Relaxed structures: MgLaCu2Al

Films of MgLaCu2Al with (100) faces were cut to different thicknesses. Each has the bulk's composition, and bare surfaces. The in-plane lattice was held at the bulk's, and all atoms relaxed.

MgLaCu2Al (I-4m2), relaxed in r2SCAN+SOC:
{"group": "I-4m2", "cell": {"a": 4.181, "c": 11.313}, "sites": [["Al", "2d", 0, 0.5, 0.75], ["Cu", "4e", 0, 0, 0.3893], ["La", "2a", 0, 0, 0], ["Mg", "2c", 0, 0.5, 0.25]]}

The (100) surface of MgLaCu2Al (I-4m2), 4.1 Å film, relaxed in r2SCAN:
10
Lattice="11.315 0 0 0 4.1816 0 0 0 15.0677" pbc="T T F"
Mg 8.799 0 5.911
La 5.185 2.091 6.495
Cu 10.363 2.091 6.615
Al 2.579 0 7.239
Cu 1.361 2.091 7.244
Cu 7.019 0 7.824
Al 8.237 2.091 7.829
Cu 4.705 0 8.453
La 10.842 0 8.573
Mg 3.142 2.091 9.157

The (100) surface of MgLaCu2Al (I-4m2), 4.1 Å film, relaxed in PBEsol:
10
Lattice="11.2894 0 0 0 4.1302 0 0 0 15.0677" pbc="T T F"
Mg 8.707 0 5.937
La 5.229 2.065 6.557
Cu 10.318 2.065 6.586
Al 2.616 0 7.136
Cu 1.353 2.065 7.135
Cu 6.998 0 7.932
Al 8.261 2.065 7.932
Cu 4.674 0 8.482
La 10.874 0 8.51
Mg 3.062 2.065 9.131

The (100) surface of MgLaCu2Al (I-4m2), 4.1 Å film, relaxed in r2SCAN+SOC:
10
Lattice="11.3129 0 0 0 4.1812 0 0 0 15.0677" pbc="T T F"
Mg 8.795 0 5.91
La 5.184 2.091 6.497
Cu 10.361 2.091 6.612
Al 2.58 0 7.238
Cu 1.362 2.091 7.241
Cu 7.018 0 7.826
Al 8.237 2.091 7.83
Cu 4.705 0 8.455
La 10.841 0 8.571
Mg 3.139 2.091 9.158

The (100) surface of MgLaCu2Al (I-4m2), 6.2 Å film, relaxed in r2SCAN:
15
Lattice="11.315 0 0 0 4.1816 0 0 0 17.1353" pbc="T T F"
Mg 8.558 0 6.417
Cu 1.3 2.091 6.508
Al 2.737 0 6.683
La 5.559 2.091 6.71
Cu 10.182 2.091 6.719
Cu 4.456 0 8.568
Cu 6.953 0 8.568
La 11.234 0 8.568
Mg 2.793 2.091 8.568
Al 8.413 2.091 8.568
La 5.559 2.091 10.425
Cu 10.182 2.091 10.416
Al 2.737 0 10.452
Cu 1.3 2.091 10.628
Mg 8.558 0 10.718

The (100) surface of MgLaCu2Al (I-4m2), 6.2 Å film, relaxed in PBEsol:
15
Lattice="11.2894 0 0 0 4.1302 0 0 0 17.1353" pbc="T T F"
Mg 8.534 0 6.397
Cu 1.281 2.065 6.522
Al 2.738 0 6.642
La 5.555 2.065 6.732
Cu 10.166 2.065 6.747
Cu 4.442 0 8.568
Cu 6.922 0 8.568
La 11.219 0 8.568
Mg 2.783 2.065 8.568
Al 8.4 2.065 8.568
La 5.555 2.065 10.403
Cu 10.166 2.065 10.388
Al 2.738 0 10.494
Cu 1.281 2.065 10.614
Mg 8.534 0 10.738

The (100) surface of MgLaCu2Al (I-4m2), 6.2 Å film, relaxed in r2SCAN+SOC:
15
Lattice="11.3129 0 0 0 4.1812 0 0 0 17.1353" pbc="T T F"
Mg 8.556 0 6.417
Cu 1.3 2.091 6.508
Al 2.738 0 6.682
La 5.557 2.091 6.709
Cu 10.181 2.091 6.72
Cu 4.454 0 8.568
Cu 6.95 0 8.568
La 11.232 0 8.568
Mg 2.792 2.091 8.568
Al 8.412 2.091 8.568
La 5.557 2.091 10.426
Cu 10.181 2.091 10.415
Al 2.738 0 10.453
Cu 1.3 2.091 10.628
Mg 8.556 0 10.718

The (100) surface of MgLaCu2Al (I-4m2), 8.3 Å film, relaxed in r2SCAN:
20
Lattice="11.315 0 0 0 4.1816 0 0 0 19.203" pbc="T T F"
Mg 8.62 0 6.407
Cu 1.394 2.091 6.567
La 5.416 2.091 6.608
Al 2.75 0 6.658
Cu 10.288 2.091 6.772
Cu 6.847 0 8.321
Al 8.43 2.091 8.483
La 0.028 0 8.635
Cu 4.371 0 8.606
Mg 2.773 2.091 8.749
Mg 8.431 0 10.454
La 5.685 2.091 10.568
Cu 10.028 2.091 10.597
Al 2.773 0 10.72
Cu 1.189 2.091 10.882
Cu 4.631 0 12.431
Al 8.407 2.091 12.545
Cu 7.052 0 12.636
La 11.074 0 12.595
Mg 2.962 2.091 12.796

The (100) surface of MgLaCu2Al (I-4m2), 8.3 Å film, relaxed in PBEsol:
20
Lattice="11.2894 0 0 0 4.1302 0 0 0 19.203" pbc="T T F"
Mg 8.59 0 6.391
Cu 1.372 2.065 6.59
Al 2.759 0 6.662
La 5.412 2.065 6.67
Cu 10.261 2.065 6.797
Cu 6.828 0 8.346
Al 8.405 2.065 8.484
La 0.03 0 8.628
Cu 4.376 0 8.626
Mg 2.768 2.065 8.75
Mg 8.413 0 10.453
La 5.675 2.065 10.575
Cu 10.02 2.065 10.577
Al 2.761 0 10.719
Cu 1.183 2.065 10.857
Cu 4.617 0 12.406
La 11.056 0 12.533
Al 8.403 2.065 12.541
Cu 7.017 0 12.613
Mg 2.946 2.065 12.812

The (100) surface of MgLaCu2Al (I-4m2), 8.3 Å film, relaxed in r2SCAN+SOC:
20
Lattice="11.3129 0 0 0 4.1812 0 0 0 19.203" pbc="T T F"
Mg 8.617 0 6.407
Cu 1.394 2.091 6.567
La 5.415 2.091 6.609
Al 2.75 0 6.659
Cu 10.286 2.091 6.772
Cu 6.845 0 8.321
Al 8.429 2.091 8.482
La 0.028 0 8.635
Cu 4.37 0 8.607
Mg 2.773 2.091 8.75
Mg 8.429 0 10.453
La 5.685 2.091 10.568
Cu 10.027 2.091 10.596
Al 2.772 0 10.721
Cu 1.189 2.091 10.882
Cu 4.63 0 12.431
Al 8.406 2.091 12.544
Cu 7.051 0 12.636
La 11.071 0 12.594
Mg 2.961 2.091 12.796
